Computed properties of W2IrCo (P4/mmm)

This crystal was modelled from Mo2RhCo (P4/mmm) by replacing Rh by Ir, then replacing Mo by W.

Method
VASP relaxed the cell in r2SCAN, with PBE PAW potentials (Co, W_sv, Ir), a 450 eV cutoff, Gaussian smearing of 0.1 eV. That geometry also served for RPA@r2SCAN (VASP). A copy was also relaxed with PBEsol (VASP) and the machine-learned potential PET-OMat-S.

Computing times, on virtual CPUs of a shared Intel Xeon server
Method | k-points | One run
r2SCAN (VASP) | 11×11×11 | 4.1 min on 1 CPU
PBEsol (VASP) | 11×11×11 | 52 s on 1 CPU
TASK (VASP) | 11×11×11 | 3.6 min on 1 CPU
r2SCAN+rVV10 (VASP) | 11×11×11 | 4.2 min on 1 CPU
RPA@r2SCAN (VASP) | n/a | 42 min on 16 CPUs
PET-OMat-S | n/a | under 1 s on 1 CPU
One run is the wall time to compute the 4-atom cell from scratch, at fixed geometry with those k-points, plus any analysis of its bands, orbitals and charges, which differs between methods. The RPA's time for a cell covers about twenty starts of its program, on the primitive cell and several k-meshes, which count as one run.

The properties listed below are for a state with no moment on Co. The RPA's numerical error is about 5 meV per atom in a crystal with a clear gap and 15 in one without, or at times three times that, so it doesn't resolve smaller differences. Its formation energies count from magnetic elements whose own energies can be 0.1 to 0.2 eV per atom off. The density of states is a broadened average over interpolated bands, and can be 20% or more from the value at the Fermi level itself.

Structure
The crystal is tetragonal, P4/mmm (No. 123), with a = 3.817 Å, c = 3.845 Å. Its sites are Co 1a (0, 0, 0); W 2e (0, 1/2, 1/2); Ir 1c (1/2, 1/2, 0).

Stability
At 0 K, PET-OMat-S finds no imaginary vibration in a supercell of 32 atoms.

Properties
Formation energy (eV/atom): r2SCAN gives −0.049, PBEsol gives −0.135, RPA@r2SCAN gives −0.076, PET-OMat-S gives −0.113
Volume per atom (Å³): r2SCAN gives 14.00, PBEsol gives 13.81, PET-OMat-S gives 14.23
Bulk modulus (GPa): PET-OMat-S gives 291
Density of states within 0.4 eV of E_F (states/eV per atom): r2SCAN gives 0.52, PBEsol gives 0.60

It has no band gap in r2SCAN, and the states at the Fermi level are mainly W d and Co d.